Relaxed structures: Mg3Y6Al2In

Shear strain was applied to Mg3Y6Al2In between [010] and [001]. The strain is the decrease of the right angle between them, in hundredths of a radian. Indices refer to the conventional cell of the ordered crystal (Immm). On the cubic axes of the simpler crystal in which In and Al aren't told apart, [001] is of the type <110> and [010] is of the type <100>. Only the atoms relaxed in the strained cells.

Mg3Y6Al2In (Immm), +1.5% shear strain between [010] and [001], relaxed in r2SCAN (our DFT code):
{"group": "C2/m", "cell": {"a": 17.293, "b": 5.241, "c": 7.428, "beta": 114.58}, "sites": [["Al", "4i", 0.1668, 0.5, 0.1668], ["In", "2c", 0, 0, 0.5], ["Mg", "2a", 0, 0, 0], ["Mg", "4i", 0.1647, 0.5, 0.665], ["Y", "4i", 0.0002, 0.5, 0.2423], ["Y", "4i", 0.1695, 0, 0.4157], ["Y", "4i", 0.1697, 0, 0.9238]]}

Mg3Y6Al2In (Immm), +1.5% shear strain between [010] and [001], relaxed in PBEsol (our DFT code):
{"group": "C2/m", "cell": {"a": 17.092, "b": 5.18, "c": 7.336, "beta": 114.55}, "sites": [["Al", "4i", 0.1669, 0.5, 0.1669], ["In", "2c", 0, 0, 0.5], ["Mg", "2a", 0, 0, 0], ["Mg", "4i", 0.1647, 0.5, 0.6649], ["Y", "4i", 0.0002, 0.5, 0.2423], ["Y", "4i", 0.1695, 0, 0.4157], ["Y", "4i", 0.1697, 0, 0.9237]]}

Mg3Y6Al2In (Immm), +1.5% shear strain between [010] and [001], relaxed in HSE06 (our DFT code):
{"group": "C2/m", "cell": {"a": 17.269, "b": 5.233, "c": 7.418, "beta": 114.58}, "sites": [["Al", "4i", 0.1668, 0.5, 0.1668], ["In", "2c", 0, 0, 0.5], ["Mg", "2a", 0, 0, 0], ["Mg", "4i", 0.1646, 0.5, 0.6648], ["Y", "4i", 0.0002, 0.5, 0.2415], ["Y", "4i", 0.1698, 0, 0.4156], ["Y", "4i", 0.17, 0, 0.9246]]}

Mg3Y6Al2In (Immm), +3% shear strain between [010] and [001], relaxed in r2SCAN (our DFT code):
{"group": "C2/m", "cell": {"a": 17.193, "b": 5.241, "c": 7.428, "beta": 113.87}, "sites": [["Al", "4i", 0.1669, 0.5, 0.1668], ["In", "2c", 0, 0, 0.5], ["Mg", "2a", 0, 0, 0], ["Mg", "4i", 0.1647, 0.5, 0.6653], ["Y", "4i", 0.0004, 0.5, 0.2425], ["Y", "4i", 0.1695, 0, 0.4157], ["Y", "4i", 0.1698, 0, 0.924]]}

Mg3Y6Al2In (Immm), +3% shear strain between [010] and [001], relaxed in PBEsol (our DFT code):
{"group": "C2/m", "cell": {"a": 16.994, "b": 5.18, "c": 7.336, "beta": 113.85}, "sites": [["Al", "4i", 0.1669, 0.5, 0.1669], ["In", "2c", 0, 0, 0.5], ["Mg", "2a", 0, 0, 0], ["Mg", "4i", 0.1647, 0.5, 0.6651], ["Y", "4i", 0.0003, 0.5, 0.2425], ["Y", "4i", 0.1695, 0, 0.4157], ["Y", "4i", 0.1697, 0, 0.9239]]}

Mg3Y6Al2In (Immm), +3% shear strain between [010] and [001], relaxed in HSE06 (our DFT code):
{"group": "C2/m", "cell": {"a": 17.169, "b": 5.233, "c": 7.419, "beta": 113.87}, "sites": [["Al", "4i", 0.1669, 0.5, 0.1669], ["In", "2c", 0, 0, 0.5], ["Mg", "2a", 0, 0, 0], ["Mg", "4i", 0.1646, 0.5, 0.6651], ["Y", "4i", 0.0004, 0.5, 0.2417], ["Y", "4i", 0.1697, 0, 0.4156], ["Y", "4i", 0.1701, 0, 0.9249]]}

Mg3Y6Al2In (Immm), +4.5% shear strain between [010] and [001], relaxed in r2SCAN (our DFT code):
{"group": "C2/m", "cell": {"a": 17.093, "b": 5.241, "c": 7.429, "beta": 113.16}, "sites": [["Al", "4i", 0.1669, 0.5, 0.1669], ["In", "2c", 0, 0, 0.5], ["Mg", "2a", 0, 0, 0], ["Mg", "4i", 0.1647, 0.5, 0.6655], ["Y", "4i", 0.0006, 0.5, 0.2428], ["Y", "4i", 0.1694, 0, 0.4156], ["Y", "4i", 0.1698, 0, 0.9243]]}

Mg3Y6Al2In (Immm), +4.5% shear strain between [010] and [001], relaxed in PBEsol (our DFT code):
{"group": "C2/m", "cell": {"a": 16.895, "b": 5.18, "c": 7.337, "beta": 113.13}, "sites": [["Al", "4i", 0.1669, 0.5, 0.1669], ["In", "2c", 0, 0, 0.5], ["Mg", "2a", 0, 0, 0], ["Mg", "4i", 0.1646, 0.5, 0.6654], ["Y", "4i", 0.0005, 0.5, 0.2427], ["Y", "4i", 0.1694, 0, 0.4156], ["Y", "4i", 0.1698, 0, 0.9242]]}

Mg3Y6Al2In (Immm), +4.5% shear strain between [010] and [001], relaxed in MS0 (VASP):
{"group": "C2/m", "cell": {"a": 17.055, "b": 5.231, "c": 7.408, "beta": 113.14}, "sites": [["Al", "4i", 0.1671, 0.5, 0.1673], ["In", "2c", 0, 0, 0.5], ["Mg", "2a", 0, 0, 0], ["Mg", "4i", 0.1651, 0.5, 0.6659], ["Y", "4i", 0.0005, 0.5, 0.2418], ["Y", "4i", 0.1696, 0, 0.4153], ["Y", "4i", 0.1702, 0, 0.9254]]}

Mg3Y6Al2In (Immm), +4.5% shear strain between [010] and [001], relaxed in HSE06 (our DFT code):
{"group": "C2/m", "cell": {"a": 17.069, "b": 5.233, "c": 7.42, "beta": 113.16}, "sites": [["Al", "4i", 0.1669, 0.5, 0.1669], ["In", "2c", 0, 0, 0.5], ["Mg", "2a", 0, 0, 0], ["Mg", "4i", 0.1646, 0.5, 0.6653], ["Y", "4i", 0.0006, 0.5, 0.242], ["Y", "4i", 0.1697, 0, 0.4155], ["Y", "4i", 0.1702, 0, 0.9252]]}
